Relaxed structures from a DFT study of Cl on O's site in Dy2O3 (Ia-3)

They can include metastable forms and reference structures, such as a clean host or a free molecule. Learned potentials proposed many of the starting structures, and made any amorphous part.

A periodic cell (ClDy32O47, charge +1), relaxed in r2SCAN:
80
Lattice="0 0 -10.5989 0 10.5989 0 10.5989 0 0" pbc="T T T"
Dy 7.901 2.294 -10.567
Dy 2.651 2.998 -10.593
Dy 5.295 5.302 -10.597
Dy 7.935 7.615 -10.594
Dy 2.655 8.272 -10.597
Dy -0.001 10.597 -10.596
Dy -0.001 5.364 -10.55
O 3.809 1.365 -9.586
O 9.106 9.231 -9.574
O 6.783 3.927 -9.543
O 1.504 6.684 -9.544
O 4.267 9.077 -9.252
O 9.548 1.496 -9.227
O 1.028 3.807 -9.226
O 6.348 6.774 -9.222
O 6.664 1.03 -9.125
O 3.92 4.249 -9.098
O 9.218 6.354 -9.082
O 1.374 9.549 -9.107
Dy 5.325 2.657 -8.329
Dy 0 7.929 -8.317
Dy 2.312 5.311 -7.95
Dy 3.023 10.567 -7.989
Dy 8.253 10.584 -7.984
Dy 7.62 5.278 -7.937
Dy 0.014 2.628 -7.602
Dy 5.297 7.924 -7.619
O 1.434 1.03 -6.829
O 9.239 4.22 -6.755
O 3.932 6.328 -6.787
O 6.66 9.53 -6.804
O 4.365 1.442 -6.749
O 6.353 3.775 -6.658
O 1.035 6.806 -6.658
O 9.481 9.009 -6.743
O 9.123 1.301 -6.358
O 1.53 3.933 -6.369
O 6.8 6.652 -6.355
O 3.803 9.209 -6.357
Dy 2.89 2.397 -5.514
Dy 10.588 10.372 -5.523
Dy 7.968 2.961 -5.271
Dy 0.011 5.284 -5.271
Dy 5.334 5.306 -5.291
Dy 2.669 7.594 -5.299
Dy 7.918 8.255 -5.302
Dy 5.312 10.556 -5.302
O 6.784 1.353 -4.251
O 3.838 3.941 -4.282
O 9.107 6.672 -4.255
O 1.52 9.256 -4.255
Cl 0.859 1.744 -4.07
O 3.878 1.071 -3.874
O 4.265 6.789 -3.922
O 6.353 9.085 -3.925
O 9.252 9.559 -3.875
O 9.531 3.832 -3.825
O 6.68 4.242 -3.795
O 1.376 6.354 -3.796
Dy 5.298 2.643 -2.995
Dy 0.003 7.956 -2.993
Dy 7.632 10.597 -2.665
Dy 2.993 5.299 -2.649
Dy 8.264 5.343 -2.645
Dy 2.368 10.548 -2.603
Dy 5.308 7.936 -2.31
Dy 10.458 2.814 -2.037
O 9.192 1.068 -1.452
O 6.654 6.355 -1.487
O 3.932 9.548 -1.51
O 6.332 1.484 -1.383
O 4.244 3.8 -1.38
O 1.361 4.323 -1.435
O 9.549 6.832 -1.365
O 1.066 9.109 -1.375
O 1.476 1.395 -1.09
O 6.803 9.228 -1.06
O 3.8 6.668 -1.049
O 9.021 4.013 -0.936
Dy 5.309 10.588 -0.018

A periodic cell (ClDy32O47, charge -1), relaxed in r2SCAN:
80
Lattice="0 0 -10.5989 0 10.5989 0 10.5989 0 0" pbc="T T T"
Dy 5.305 0.012 -10.595
Dy 0.001 10.593 -10.582
Dy 7.859 2.29 -10.528
Dy 0.023 5.355 -10.531
O 3.787 1.384 -9.602
O 1.516 6.67 -9.561
O 9.113 9.221 -9.57
O 6.756 3.941 -9.55
O 3.888 4.356 -9.294
O 6.357 6.787 -9.251
O 4.266 9.083 -9.263
O 9.533 1.486 -9.223
O 1.018 3.779 -9.219
O 6.654 1.004 -9.111
O 9.228 6.356 -9.088
O 1.376 9.533 -9.112
Dy 0.04 7.892 -8.308
Dy 5.178 2.782 -8.249
Dy 3.039 10.571 -7.984
Dy 8.242 10.579 -7.978
Dy 7.627 5.27 -7.949
Dy 2.407 5.165 -7.849
Dy 0.006 2.626 -7.587
Dy 5.302 7.93 -7.634
O 1.425 1.008 -6.855
O 4.438 1.297 -6.775
O 9.234 4.236 -6.765
O 3.909 6.442 -6.82
O 6.68 9.5 -6.795
O 6.479 3.746 -6.687
O 9.507 9.003 -6.728
O 1.031 6.788 -6.639
O 9.122 1.29 -6.354
O 6.78 6.627 -6.387
O 1.374 3.909 -6.295
O 3.796 9.203 -6.347
Dy 2.955 2.479 -5.633
Dy 10.593 10.387 -5.512
Dy 5.212 5.178 -5.429
Dy 7.972 2.953 -5.273
Dy 10.588 5.285 -5.274
Dy 2.663 7.598 -5.306
Dy 7.906 8.222 -5.314
Dy 5.303 10.538 -5.297
O 6.803 1.333 -4.247
O 3.798 3.907 -4.185
O 9.085 6.676 -4.233
O 1.51 9.259 -4.249
Cl 0.914 1.777 -4.082
O 3.919 1.033 -3.862
O 4.236 6.768 -3.948
O 6.377 9.06 -3.922
O 9.252 9.558 -3.868
O 9.51 3.837 -3.815
O 6.658 4.214 -3.821
O 1.356 6.361 -3.784
Dy 5.287 2.629 -3.002
Dy 10.595 7.953 -2.985
Dy 2.984 5.291 -2.661
Dy 8.234 5.329 -2.663
Dy 7.629 10.588 -2.661
Dy 2.374 10.565 -2.621
Dy 5.294 7.928 -2.343
Dy 10.433 2.796 -2.042
O 6.665 6.385 -1.524
O 3.931 9.55 -1.517
O 9.178 1.052 -1.434
O 6.333 1.481 -1.379
O 4.255 3.792 -1.405
O 1.341 4.31 -1.445
O 9.55 6.819 -1.366
O 1.06 9.107 -1.375
O 1.458 1.388 -1.098
O 3.806 6.68 -1.082
O 6.795 9.228 -1.059
O 9.005 4.001 -0.933
Dy 2.651 3.013 -0.013
Dy 5.308 5.301 -0.048
Dy 7.941 7.618 -0.004
Dy 2.657 8.257 0

A periodic cell (ClDy32O47, atomic moments summing to 0.7 μB), relaxed in r2SCAN:
80
Lattice="0 0 -10.5989 0 10.5989 0 10.5989 0 0" pbc="T T T"
Dy 10.597 0.001 -10.588
Dy 7.938 7.623 -10.596
Dy 2.655 8.267 -10.595
Dy 7.876 2.3 -10.546
Dy 0.011 5.363 -10.536
O 3.788 1.382 -9.589
O 9.107 9.234 -9.57
O 6.763 3.938 -9.542
O 1.52 6.668 -9.533
O 4.267 9.083 -9.258
O 9.535 1.496 -9.226
O 1.027 3.791 -9.222
O 3.904 4.314 -9.224
O 6.355 6.787 -9.235
O 6.643 1.044 -9.105
O 9.224 6.359 -9.082
O 1.373 9.542 -9.11
Dy 5.236 2.735 -8.277
Dy 0.02 7.915 -8.311
Dy 3.033 10.566 -7.983
Dy 8.24 10.591 -7.98
Dy 2.362 5.231 -7.892
Dy 7.621 5.28 -7.939
Dy 0.005 2.635 -7.592
Dy 5.302 7.931 -7.626
O 1.438 1.037 -6.849
O 4.424 1.33 -6.771
O 9.232 4.236 -6.758
O 3.917 6.4 -6.808
O 6.674 9.514 -6.8
O 6.435 3.758 -6.671
O 9.5 9.018 -6.734
O 1.033 6.8 -6.65
O 9.121 1.301 -6.357
O 6.78 6.638 -6.36
O 1.423 3.934 -6.329
O 3.801 9.201 -6.349
Dy 2.965 2.48 -5.626
Dy 10.595 10.396 -5.513
Dy 5.25 5.224 -5.378
Dy 7.972 2.961 -5.268
Dy 10.593 5.291 -5.27
Dy 2.664 7.598 -5.3
Dy 7.913 8.244 -5.308
Dy 5.311 10.544 -5.296
O 1.516 9.266 -4.253
O 6.796 1.347 -4.245
O 3.809 3.932 -4.209
O 9.093 6.684 -4.237
Cl 0.916 1.794 -4.092
O 3.897 1.068 -3.889
O 4.256 6.777 -3.94
O 6.371 9.071 -3.918
O 9.254 9.57 -3.874
O 9.514 3.843 -3.815
O 6.66 4.239 -3.814
O 1.362 6.367 -3.786
Dy 5.29 2.641 -2.999
Dy 10.597 7.964 -2.986
Dy 2.985 5.304 -2.652
Dy 8.246 5.343 -2.653
Dy 7.629 10.596 -2.661
Dy 2.374 10.571 -2.621
Dy 5.299 7.938 -2.324
Dy 10.443 2.808 -2.038
O 6.661 6.38 -1.506
O 3.93 9.56 -1.514
O 9.183 1.065 -1.443
O 6.329 1.488 -1.378
O 4.25 3.804 -1.394
O 1.347 4.322 -1.438
O 9.553 6.83 -1.361
O 1.067 9.116 -1.375
O 1.464 1.397 -1.1
O 3.803 6.683 -1.065
O 6.795 9.236 -1.053
O 9.014 4.013 -0.931
Dy 5.303 0.01 -0.002
Dy 2.651 3.011 -0.011
Dy 5.302 5.31 -0.026

A periodic cell (ClDy64O95, charge +1), relaxed in r2SCAN:
160
Lattice="-10.5989 -10.5989 0 -10.5989 0 -10.5989 0 -10.5989 -10.5989" pbc="T T T"
O -12.099 -11.962 -20.17
O -14.869 -14.398 -19.824
O -17.282 -16.948 -19.697
Dy -12.951 -10.602 -18.586
Dy -13.602 -15.893 -18.547
Dy -15.917 -13.245 -18.21
Dy -10.579 -7.976 -18.201
O -17.276 -14.854 -17.39
O -14.549 -11.642 -17.397
O -9.16 -9.575 -17.425
O -16.826 -19.758 -17.345
O -14.88 -17.392 -17.271
O -11.721 -12.186 -17.34
O -19.661 -17.274 -16.97
O -12.07 -9.299 -16.955
O -14.413 -14.523 -16.949
Dy -18.301 -18.803 -16.112
Dy -10.609 -10.829 -16.124
Dy -13.261 -18.205 -15.9
Dy -15.879 -15.868 -15.886
Dy -10.61 -15.885 -15.901
Dy -18.556 -13.593 -15.895
Dy -13.296 -12.926 -15.894
Dy -10.578 -5.327 -15.862
O -17.361 -17.255 -14.875
O -9.078 -11.939 -14.851
O -14.418 -19.834 -14.85
O -12.105 -14.515 -14.848
O -14.404 -9.234 -14.849
Cl -9.739 -8.857 -14.666
O -11.647 -17.388 -14.532
O -16.946 -14.398 -14.516
O -14.854 -12.092 -14.521
O -11.944 -11.632 -14.472
O -6.72 -9.533 -14.467
O -14.529 -16.948 -14.39
O -19.819 -14.86 -14.388
O -9.23 -14.833 -14.401
O -11.674 -6.765 -14.41
Dy -15.899 -18.553 -13.591
Dy -10.602 -13.245 -13.591
Dy -13.568 -10.596 -13.264
Dy -18.203 -15.896 -13.243
Dy -12.905 -15.899 -13.245
Dy -8.235 -10.65 -13.196
Dy -2.989 -10.602 -13.244
Dy -12.941 -5.252 -13.243
Dy -10.602 -18.546 -12.913
Dy -15.889 -13.254 -12.903
Dy -5.303 -13.255 -12.908
Dy -10.74 -7.783 -12.624
O -11.975 -20.15 -12.096
O -9.228 -16.943 -12.097
O -14.523 -14.86 -12.088
O -17.266 -11.654 -12.104
O -6.675 -11.64 -12.096
O -11.635 -14.393 -11.972
O -20.15 -12.097 -11.968
O -9.541 -12.086 -11.974
O -12.002 -9.531 -12.045
O -14.857 -9.114 -11.976
O -4.264 -9.101 -11.973
O -6.356 -6.802 -11.976
O -9.239 -6.272 -12.025
O -11.657 -3.776 -11.958
O -14.381 -11.974 -11.659
O -9.12 -9.202 -11.683
O -12.097 -17.267 -11.644
O -17.389 -14.534 -11.644
O -6.807 -14.519 -11.642
O -3.82 -11.963 -11.64
O -12.174 -6.589 -11.528
Dy -7.956 -18.212 -10.601
Dy -10.6 -15.904 -10.599
Dy -5.316 -15.891 -10.595
Dy -13.243 -13.597 -10.594
Dy -18.538 -12.912 -10.613
Dy -7.958 -12.916 -10.58
Dy -15.891 -10.617 -10.621
Dy -10.604 -10.607 -10.586
Dy -5.302 -10.588 -10.591
Dy -13.298 -8.312 -10.558
Dy -2.649 -8.284 -10.605
Dy -7.943 -7.594 -10.586
Dy -5.29 -5.306 -10.593
Dy -13.271 -2.976 -10.593
Dy -10.601 -5.225 -10.545
O -9.111 -14.52 -9.552
O -12.09 -11.974 -9.552
O -17.381 -9.237 -9.579
O -6.808 -9.222 -9.557
O -14.418 -6.668 -9.548
O -3.802 -6.679 -9.543
O -9.09 -3.919 -9.539
O -9.563 -17.4 -9.226
O -14.837 -14.425 -9.219
O -16.922 -12.123 -9.245
O -6.354 -12.09 -9.23
O -11.641 -9.102 -9.226
O -1.054 -9.101 -9.224
O -9.564 -6.785 -9.223
O -11.967 -14.865 -9.093
O -9.234 -11.644 -9.1
O -14.521 -9.571 -9.112
O -3.941 -9.55 -9.111
O -6.673 -6.346 -9.096
O -11.986 -4.232 -9.089
O -9.221 -1.048 -9.104
Dy -10.606 -13.255 -8.28
Dy -15.876 -7.944 -8.339
Dy -5.299 -7.948 -8.279
Dy -10.596 -2.663 -8.327
Dy -8.297 -15.884 -7.959
Dy -18.166 -10.637 -7.99
Dy -12.901 -10.606 -7.94
Dy -7.618 -10.592 -7.944
Dy -8.284 -5.3 -7.934
Dy -2.969 -5.327 -7.933
Dy -10.606 -7.941 -7.601
Dy -5.283 -2.678 -7.611
O -14.516 -11.667 -6.796
O -9.234 -9.546 -6.794
O -1.347 -6.386 -6.751
O -11.984 -6.337 -6.795
O -6.666 -4.268 -6.784
O -9.57 -14.419 -6.655
O -11.641 -12.094 -6.668
O -6.352 -9.101 -6.671
O -4.224 -6.829 -6.651
O -9.551 -3.771 -6.668
O -6.782 -1.39 -6.353
O -6.811 -11.97 -6.344
O -12.102 -9.224 -6.342
O -9.11 -6.659 -6.338
O -3.79 -3.949 -6.342
Dy -13.234 -12.921 -5.302
Dy -10.601 -10.596 -5.295
Dy -5.315 -10.597 -5.296
Dy -7.955 -8.287 -5.295
Dy -2.623 -7.636 -5.263
Dy -5.286 -5.32 -5.297
Dy -7.924 -3.001 -5.296
Dy -5.274 -0.046 -5.299
O -9.106 -11.972 -4.252
O -6.798 -6.671 -4.252
O -1.484 -3.935 -4.256
O -9.555 -9.103 -3.927
O -6.334 -3.812 -3.926
O -4.247 -1.513 -3.924
O -11.973 -11.647 -3.802
O -6.676 -9.55 -3.801
O -3.923 -6.352 -3.799
Dy -10.597 -13.245 -2.988
Dy -5.304 -7.949 -2.986
Dy -8.291 -10.599 -2.651
Dy -7.612 -5.299 -2.649
O -3.952 -4.236 -1.486
O -6.347 -6.792 -1.369
O -9.107 -9.226 -1.049
Dy -10.598 -10.592 -0.006

A periodic cell (ClDy64O95, charge -1), relaxed in r2SCAN:
160
Lattice="-10.5989 -10.5989 0 -10.5989 0 -10.5989 0 -10.5989 -10.5989" pbc="T T T"
O -12.087 -11.948 -20.169
O -17.298 -16.838 -19.892
O -14.847 -14.374 -19.852
Dy -13.577 -15.887 -18.553
Dy -12.942 -10.595 -18.581
Dy -15.901 -13.225 -18.227
Dy -10.582 -7.966 -18.19
O -16.762 -19.891 -17.363
O -17.289 -14.715 -17.421
O -14.536 -11.622 -17.386
O -9.172 -9.585 -17.444
O -14.717 -17.402 -17.297
O -11.708 -12.173 -17.325
O -14.422 -14.525 -16.99
O -19.82 -17.287 -16.904
O -12.08 -9.287 -16.95
Dy -18.226 -18.692 -16.229
Dy -10.608 -10.794 -16.096
Dy -15.99 -15.987 -16.023
Dy -13.236 -18.21 -15.895
Dy -10.598 -15.88 -15.9
Dy -18.547 -13.575 -15.897
Dy -13.31 -12.948 -15.899
Dy -10.597 -5.312 -15.865
O -12.096 -14.516 -14.853
O -14.389 -19.844 -14.847
O -17.386 -17.28 -14.757
O -9.078 -11.933 -14.849
O -14.396 -9.229 -14.845
Cl -9.669 -8.811 -14.674
O -11.622 -17.37 -14.531
O -16.973 -14.413 -14.53
O -14.858 -12.088 -14.527
O -11.953 -11.636 -14.456
O -14.526 -16.975 -14.414
O -19.834 -14.846 -14.378
O -9.225 -14.822 -14.401
O -6.664 -9.558 -14.447
O -11.694 -6.769 -14.403
Dy -15.896 -18.551 -13.582
Dy -10.601 -13.239 -13.585
Dy -12.925 -15.902 -13.264
Dy -13.575 -10.596 -13.254
Dy -18.207 -15.895 -13.245
Dy -8.217 -10.625 -13.211
Dy -2.975 -10.591 -13.248
Dy -12.931 -5.248 -13.238
Dy -10.597 -18.532 -12.913
Dy -15.898 -13.267 -12.926
Dy -5.293 -13.234 -12.916
Dy -10.752 -7.809 -12.631
O -11.963 -20.142 -12.095
O -9.226 -16.929 -12.108
O -14.526 -14.861 -12.088
O -17.263 -11.649 -12.11
O -6.666 -11.626 -12.094
O -11.642 -14.389 -11.974
O -20.145 -12.084 -11.968
O -9.535 -12.083 -11.97
O -12.015 -9.541 -12.027
O -14.862 -9.104 -11.976
O -4.246 -9.098 -11.961
O -9.247 -6.286 -12.022
O -11.639 -3.772 -11.956
O -6.342 -6.803 -11.938
O -12.099 -17.261 -11.651
O -6.796 -14.496 -11.682
O -14.383 -11.977 -11.662
O -9.121 -9.202 -11.669
O -17.38 -14.529 -11.633
O -3.811 -11.944 -11.634
O -12.171 -6.589 -11.521
Dy -10.58 -21.173 -10.596
Dy -7.945 -18.186 -10.614
Dy -10.573 -15.892 -10.578
Dy -13.241 -13.594 -10.595
Dy -18.526 -12.9 -10.616
Dy -7.955 -12.931 -10.573
Dy -15.883 -10.59 -10.592
Dy -10.604 -10.612 -10.578
Dy -5.298 -10.581 -10.594
Dy -2.641 -8.276 -10.607
Dy -7.943 -7.587 -10.585
Dy -5.29 -5.3 -10.591
Dy -13.255 -2.957 -10.6
Dy -13.334 -8.303 -10.518
Dy -10.593 -5.224 -10.549
O -9.099 -14.525 -9.561
O -17.391 -9.21 -9.592
O -6.801 -9.211 -9.554
O -14.436 -6.638 -9.553
O -12.082 -11.982 -9.547
O -3.8 -6.678 -9.54
O -9.079 -3.913 -9.54
O -9.565 -17.415 -9.224
O -14.835 -14.417 -9.221
O -16.919 -12.117 -9.244
O -6.351 -12.07 -9.238
O -11.636 -9.094 -9.219
O -1.065 -9.102 -9.228
O -9.558 -6.776 -9.216
O -11.964 -14.866 -9.09
O -9.225 -11.642 -9.092
O -14.519 -9.583 -9.102
O -3.941 -9.546 -9.103
O -6.669 -6.34 -9.084
O -11.966 -4.211 -9.097
O -9.213 -1.05 -9.12
Dy -10.568 -13.285 -8.271
Dy -5.297 -7.941 -8.278
Dy -10.583 -2.646 -8.324
Dy -16.009 -7.808 -8.247
Dy -18.151 -10.617 -7.978
Dy -8.193 -16.012 -7.859
Dy -12.91 -10.605 -7.943
Dy -7.611 -10.584 -7.946
Dy -8.28 -5.294 -7.933
Dy -2.975 -5.319 -7.936
Dy -10.595 -7.938 -7.602
Dy -5.277 -2.668 -7.609
O -14.495 -11.694 -6.791
O -9.22 -9.538 -6.797
O -1.394 -6.373 -6.751
O -11.927 -6.315 -6.807
O -6.659 -4.272 -6.789
O -11.618 -12.097 -6.663
O -6.343 -9.087 -6.67
O -4.24 -6.822 -6.65
O -9.542 -3.767 -6.673
O -9.566 -14.427 -6.634
O -6.778 -1.422 -6.352
O -6.806 -11.924 -6.335
O -12.08 -9.228 -6.347
O -9.091 -6.652 -6.335
O -3.784 -3.947 -6.34
Dy -13.223 -12.915 -5.3
Dy -10.591 -10.592 -5.303
Dy -5.304 -10.587 -5.298
Dy -7.948 -8.28 -5.3
Dy -2.624 -7.623 -5.263
Dy -5.283 -5.309 -5.298
Dy -7.924 -2.995 -5.3
Dy -5.281 -0.049 -5.287
O -6.794 -6.661 -4.271
O -9.101 -11.954 -4.246
O -1.501 -3.915 -4.228
O -9.551 -9.088 -3.933
O -6.327 -3.799 -3.935
O -4.209 -1.525 -3.913
O -11.956 -11.63 -3.804
O -6.674 -9.541 -3.806
O -3.926 -6.34 -3.796
Dy -10.59 -13.234 -2.985
Dy -5.301 -7.946 -2.996
Dy -8.286 -10.589 -2.65
Dy -7.604 -5.289 -2.659
O -3.924 -4.191 -1.523
O -6.337 -6.777 -1.425
O -9.108 -9.216 -1.066
Dy -5.288 -5.276 -0.043

A periodic cell (ClDy64O95, atomic moments summing to 0.7 μB), relaxed in r2SCAN:
160
Lattice="-10.5989 -10.5989 0 -10.5989 0 -10.5989 0 -10.5989 -10.5989" pbc="T T T"
O -12.089 -11.96 -20.167
O -17.286 -16.895 -19.811
O -14.852 -14.393 -19.831
Dy -12.94 -10.605 -18.579
Dy -13.586 -15.896 -18.543
Dy -15.907 -13.241 -18.214
Dy -10.581 -7.972 -18.194
O -16.773 -19.866 -17.362
O -17.282 -14.786 -17.408
O -14.537 -11.641 -17.389
O -9.155 -9.575 -17.439
O -14.778 -17.408 -17.283
O -11.706 -12.183 -17.327
O -14.425 -14.539 -16.957
O -19.764 -17.281 -16.934
O -12.069 -9.295 -16.95
Dy -18.229 -18.727 -16.209
Dy -10.602 -10.808 -16.105
Dy -15.949 -15.953 -15.967
Dy -13.243 -18.215 -15.894
Dy -10.602 -15.89 -15.896
Dy -18.547 -13.591 -15.893
Dy -13.3 -12.944 -15.896
Dy -10.589 -5.321 -15.862
O -14.397 -19.845 -14.844
O -17.379 -17.273 -14.794
O -12.098 -14.52 -14.846
O -9.077 -11.939 -14.849
O -14.398 -9.24 -14.844
Cl -9.676 -8.813 -14.68
O -11.633 -17.385 -14.527
O -16.947 -14.42 -14.529
O -14.852 -12.1 -14.522
O -11.945 -11.636 -14.462
O -6.687 -9.541 -14.472
O -14.528 -16.961 -14.409
O -19.824 -14.857 -14.381
O -9.226 -14.834 -14.398
O -11.684 -6.774 -14.407
Dy -15.895 -18.556 -13.587
Dy -10.598 -13.247 -13.583
Dy -12.913 -15.906 -13.253
Dy -13.573 -10.604 -13.254
Dy -18.202 -15.898 -13.238
Dy -8.216 -10.639 -13.207
Dy -2.979 -10.603 -13.243
Dy -12.931 -5.256 -13.237
Dy -10.596 -18.545 -12.909
Dy -15.892 -13.268 -12.913
Dy -5.293 -13.251 -12.907
Dy -10.749 -7.801 -12.624
O -11.966 -20.152 -12.092
O -9.226 -16.941 -12.102
O -14.52 -14.864 -12.086
O -17.26 -11.655 -12.103
O -6.664 -11.637 -12.093
O -11.635 -14.398 -11.966
O -20.143 -12.095 -11.965
O -9.533 -12.089 -11.968
O -12.008 -9.543 -12.034
O -14.859 -9.115 -11.971
O -4.253 -9.106 -11.965
O -6.346 -6.809 -11.951
O -9.241 -6.286 -12.022
O -11.644 -3.778 -11.954
O -6.8 -14.515 -11.662
O -14.383 -11.982 -11.652
O -9.121 -9.208 -11.679
O -12.095 -17.268 -11.643
O -17.381 -14.534 -11.635
O -3.81 -11.959 -11.632
O -12.175 -6.595 -11.52
Dy -7.945 -18.202 -10.614
Dy -10.581 -15.906 -10.584
Dy -13.241 -13.603 -10.588
Dy -18.529 -12.909 -10.611
Dy -7.952 -12.933 -10.573
Dy -21.183 -10.588 -10.596
Dy -15.886 -10.605 -10.6
Dy -10.601 -10.614 -10.578
Dy -5.296 -10.591 -10.588
Dy -2.643 -8.287 -10.603
Dy -7.943 -7.599 -10.582
Dy -5.286 -5.309 -10.592
Dy -13.259 -2.973 -10.593
Dy -13.318 -8.311 -10.53
Dy -10.597 -5.234 -10.545
O -17.39 -9.225 -9.58
O -6.803 -9.225 -9.552
O -9.089 -14.541 -9.538
O -12.085 -11.983 -9.543
O -14.43 -6.657 -9.542
O -3.798 -6.683 -9.54
O -9.081 -3.922 -9.538
O -9.554 -17.419 -9.224
O -14.835 -14.429 -9.217
O -16.916 -12.127 -9.242
O -6.349 -12.089 -9.231
O -11.64 -9.105 -9.218
O -1.058 -9.108 -9.224
O -9.56 -6.787 -9.214
O -11.959 -14.873 -9.089
O -9.228 -11.654 -9.094
O -14.531 -9.566 -9.092
O -3.938 -9.554 -9.103
O -6.67 -6.346 -9.089
O -11.974 -4.227 -9.086
O -9.214 -1.056 -9.109
Dy -10.582 -13.28 -8.269
Dy -15.946 -7.877 -8.284
Dy -5.298 -7.948 -8.278
Dy -10.585 -2.66 -8.321
Dy -18.151 -10.638 -7.981
Dy -8.242 -15.961 -7.904
Dy -12.909 -10.608 -7.935
Dy -7.612 -10.597 -7.941
Dy -8.28 -5.304 -7.93
Dy -2.968 -5.328 -7.931
Dy -10.601 -7.947 -7.599
Dy -5.277 -2.68 -7.606
O -14.503 -11.69 -6.793
O -9.225 -9.548 -6.795
O -11.951 -6.331 -6.796
O -6.659 -4.278 -6.784
O -11.626 -12.101 -6.666
O -6.345 -9.101 -6.668
O -4.233 -6.83 -6.651
O -1.373 -6.384 -6.748
O -9.546 -3.777 -6.667
O -9.56 -14.432 -6.643
O -6.805 -11.953 -6.336
O -12.089 -9.233 -6.339
O -9.1 -6.662 -6.333
O -3.785 -3.954 -6.339
O -6.777 -1.419 -6.35
Dy -13.225 -12.922 -5.299
Dy -10.592 -10.602 -5.297
Dy -5.307 -10.599 -5.296
Dy -7.951 -8.291 -5.295
Dy -2.625 -7.634 -5.262
Dy -5.282 -5.32 -5.294
Dy -7.923 -3.006 -5.296
Dy -5.274 -0.056 -5.29
O -6.793 -6.674 -4.261
O -9.099 -11.97 -4.247
O -1.492 -3.928 -4.236
O -9.553 -9.102 -3.927
O -6.328 -3.81 -3.928
O -4.222 -1.528 -3.913
O -11.96 -11.644 -3.799
O -6.673 -9.553 -3.803
O -3.924 -6.351 -3.793
Dy -10.589 -13.245 -2.984
Dy -5.3 -7.956 -2.991
Dy -7.605 -5.301 -2.655
Dy -8.286 -10.6 -2.649
O -3.933 -4.218 -1.502
O -6.338 -6.788 -1.402
O -9.104 -9.227 -1.058
Dy -5.301 -5.288 -0.019

A periodic cell (ClDy32O47, charge +1), relaxed in HSE06:
80
Lattice="0 0 -10.5989 0 10.5989 0 10.5989 0 0" pbc="T T T"
Dy 0.002 0.001 -10.596
Dy 7.9 2.293 -10.57
Dy 2.649 2.997 -10.592
Dy 5.293 5.3 -10.597
Dy 10.597 5.367 -10.55
Dy 7.932 7.616 -10.589
O 3.806 1.364 -9.587
O 9.106 9.233 -9.574
O 6.786 3.928 -9.544
O 1.51 6.684 -9.547
O 4.27 9.073 -9.256
O 9.547 1.498 -9.229
O 1.026 3.806 -9.229
O 6.345 6.773 -9.222
O 6.662 1.03 -9.12
O 3.917 4.249 -9.095
O 9.218 6.353 -9.078
O 1.372 9.55 -9.104
Dy 5.323 2.66 -8.33
Dy 0.003 7.925 -8.319
Dy 3.024 10.565 -7.991
Dy 8.253 10.583 -7.98
Dy 2.311 5.313 -7.95
Dy 7.621 5.277 -7.936
Dy 0.013 2.628 -7.603
Dy 5.298 7.924 -7.62
O 1.434 1.031 -6.829
O 9.241 4.22 -6.757
O 3.933 6.327 -6.786
O 6.659 9.53 -6.803
O 4.369 1.436 -6.749
O 6.353 3.769 -6.654
O 1.033 6.81 -6.654
O 9.482 9.006 -6.742
O 9.125 1.297 -6.356
O 1.53 3.934 -6.369
O 6.803 6.651 -6.353
O 3.799 9.208 -6.357
Dy 2.893 2.396 -5.521
Dy -0.001 10.366 -5.528
Dy 7.973 2.955 -5.27
Dy 0.012 5.281 -5.27
Dy 5.336 5.306 -5.29
Dy 2.668 7.594 -5.295
Dy 7.92 8.255 -5.298
Dy 5.31 10.551 -5.296
O 6.783 1.351 -4.252
O 3.833 3.941 -4.28
O 9.108 6.671 -4.253
O 1.522 9.258 -4.256
Cl 0.853 1.747 -4.085
O 3.874 1.075 -3.875
O 4.266 6.791 -3.923
O 6.354 9.083 -3.922
O 9.26 9.563 -3.875
O 9.529 3.831 -3.824
O 6.678 4.238 -3.791
O 1.375 6.355 -3.791
Dy 5.297 2.64 -2.991
Dy 0.003 7.958 -2.989
Dy 2.992 5.298 -2.65
Dy 7.639 10.596 -2.667
Dy 8.261 5.343 -2.644
Dy 2.366 10.556 -2.611
Dy 5.306 7.937 -2.309
Dy 10.453 2.818 -2.03
O 9.197 1.066 -1.457
O 6.651 6.354 -1.487
O 3.934 9.554 -1.516
O 6.333 1.483 -1.384
O 4.243 3.796 -1.379
O 1.36 4.326 -1.438
O 9.547 6.836 -1.363
O 1.064 9.112 -1.376
O 1.476 1.4 -1.1
O 6.807 9.23 -1.062
O 3.796 6.667 -1.05
O 9.014 4.018 -0.931
Dy 2.656 8.276 -0.003
Dy 5.309 10.588 -0.017
